Relaxed structures: TiTe2

Biaxial strain was applied to TiTe2 in the (0001) plane. Positive strain is tensile. The atoms and the rest of the lattice relaxed, so that the only stress is the imposed one.

TiTe2 (P63mc), relaxed in LDA (Quantum ESPRESSO):
{"group": "P6_3mc", "cell": {"a": 3.658, "c": 13.025}, "sites": [["Te", "2a", 0, 0, 0.1324], ["Te", "2b", "1/3", "2/3", 0.8683], ["Ti", "2b", "1/3", "2/3", 0.4996]]}

TiTe2 (P63mc), +1.5% biaxial strain in the (0001) plane, relaxed in r2SCAN+D3(BJ) (our DFT code):
{"group": "P6_3mc", "cell": {"a": 3.819, "c": 13.297}, "sites": [["Te", "2a", 0, 0, 0.1266], ["Te", "2b", "1/3", "2/3", 0.874], ["Ti", "2b", "1/3", "2/3", 0.4997]]}

TiTe2 (P63mc), +1.5% biaxial strain in the (0001) plane, relaxed in rVV10 (our DFT code):
{"group": "P6_3mc", "cell": {"a": 3.87, "c": 13.367}, "sites": [["Te", "2a", 0, 0, 0.128], ["Te", "2b", "1/3", "2/3", 0.8727], ["Ti", "2b", "1/3", "2/3", 0.4997]]}

TiTe2 (P63mc), +1.5% biaxial strain in the (0001) plane, relaxed in LDA (Quantum ESPRESSO):
{"group": "P6_3mc", "cell": {"a": 3.713, "c": 12.894}, "sites": [["Te", "2a", 0, 0, 0.1318], ["Te", "2b", "1/3", "2/3", 0.8689], ["Ti", "2b", "1/3", "2/3", 0.4996]]}

TiTe2 (P63mc), +1.5% biaxial strain in the (0001) plane, relaxed in HSE06+D3(BJ) (our DFT code):
{"group": "P6_3mc", "cell": {"a": 3.723, "c": 12.724}, "sites": [["Te", "2a", 0, 0, 0.1327], ["Te", "2b", "1/3", "2/3", 0.868], ["Ti", "2b", "1/3", "2/3", 0.4996]]}

TiTe2 (P63mc), +3% biaxial strain in the (0001) plane, relaxed in r2SCAN+D3(BJ) (our DFT code):
{"group": "P6_3mc", "cell": {"a": 3.875, "c": 13.163}, "sites": [["Te", "2a", 0, 0, 0.1259], ["Te", "2b", "1/3", "2/3", 0.8747], ["Ti", "2b", "1/3", "2/3", 0.4997]]}

TiTe2 (P63mc), +3% biaxial strain in the (0001) plane, relaxed in rVV10 (our DFT code):
{"group": "P6_3mc", "cell": {"a": 3.927, "c": 13.22}, "sites": [["Te", "2a", 0, 0, 0.1274], ["Te", "2b", "1/3", "2/3", 0.8733], ["Ti", "2b", "1/3", "2/3", 0.4996]]}

TiTe2 (P63mc), +3% biaxial strain in the (0001) plane, relaxed in LDA (Quantum ESPRESSO):
{"group": "P6_3mc", "cell": {"a": 3.768, "c": 12.767}, "sites": [["Te", "2a", 0, 0, 0.1312], ["Te", "2b", "1/3", "2/3", 0.8696], ["Ti", "2b", "1/3", "2/3", 0.4995]]}

TiTe2 (P63mc), +3% biaxial strain in the (0001) plane, relaxed in HSE06+D3(BJ) (our DFT code):
{"group": "P6_3mc", "cell": {"a": 3.778, "c": 12.633}, "sites": [["Te", "2a", 0, 0, 0.1318], ["Te", "2b", "1/3", "2/3", 0.8689], ["Ti", "2b", "1/3", "2/3", 0.4996]]}

TiTe2 (P63mc), +4.5% biaxial strain in the (0001) plane, relaxed in r2SCAN+D3(BJ) (our DFT code):
{"group": "P6_3mc", "cell": {"a": 3.932, "c": 13.043}, "sites": [["Te", "2a", 0, 0, 0.1253], ["Te", "2b", "1/3", "2/3", 0.8754], ["Ti", "2b", "1/3", "2/3", 0.4997]]}

TiTe2 (P63mc), +4.5% biaxial strain in the (0001) plane, relaxed in rVV10 (our DFT code):
{"group": "P6_3mc", "cell": {"a": 3.984, "c": 13.081}, "sites": [["Te", "2a", 0, 0, 0.1268], ["Te", "2b", "1/3", "2/3", 0.8739], ["Ti", "2b", "1/3", "2/3", 0.4996]]}

TiTe2 (P63mc), +4.5% biaxial strain in the (0001) plane, relaxed in LDA (Quantum ESPRESSO):
{"group": "P6_3mc", "cell": {"a": 3.823, "c": 12.631}, "sites": [["Te", "2a", 0, 0, 0.1305], ["Te", "2b", "1/3", "2/3", 0.8703], ["Ti", "2b", "1/3", "2/3", 0.4994]]}

TiTe2 (P63mc), +4.5% biaxial strain in the (0001) plane, relaxed in HSE06+D3(BJ) (our DFT code):
{"group": "P6_3mc", "cell": {"a": 3.833, "c": 12.54}, "sites": [["Te", "2a", 0, 0, 0.1311], ["Te", "2b", "1/3", "2/3", 0.8696], ["Ti", "2b", "1/3", "2/3", 0.4996]]}

TiTe2 (P63mc), +4.5% biaxial strain in the (0001) plane, other dimensions held, relaxed in r2SCAN+D3(BJ) (our DFT code):
{"group": "P6_3mc", "cell": {"a": 3.932, "c": 13.464}, "sites": [["Te", "2a", 0, 0, 0.122], ["Te", "2b", "1/3", "2/3", 0.8785], ["Ti", "2b", "1/3", "2/3", 0.4998]]}

TiTe2 (P63mc), +4.5% biaxial strain in the (0001) plane, other dimensions held, relaxed in rVV10 (our DFT code):
{"group": "P6_3mc", "cell": {"a": 3.984, "c": 13.524}, "sites": [["Te", "2a", 0, 0, 0.1235], ["Te", "2b", "1/3", "2/3", 0.8771], ["Ti", "2b", "1/3", "2/3", 0.4997]]}

TiTe2 (P63mc), +4.5% biaxial strain in the (0001) plane, other dimensions held, relaxed in LDA (Quantum ESPRESSO):
{"group": "P6_3mc", "cell": {"a": 3.823, "c": 13.027}, "sites": [["Te", "2a", 0, 0, 0.1274], ["Te", "2b", "1/3", "2/3", 0.8734], ["Ti", "2b", "1/3", "2/3", 0.4996]]}

TiTe2 (P63mc), +4.5% biaxial strain in the (0001) plane, other dimensions held, relaxed in HSE06+D3(BJ) (our DFT code):
{"group": "P6_3mc", "cell": {"a": 3.833, "c": 12.826}, "sites": [["Te", "2a", 0, 0, 0.1289], ["Te", "2b", "1/3", "2/3", 0.8717], ["Ti", "2b", "1/3", "2/3", 0.4997]]}
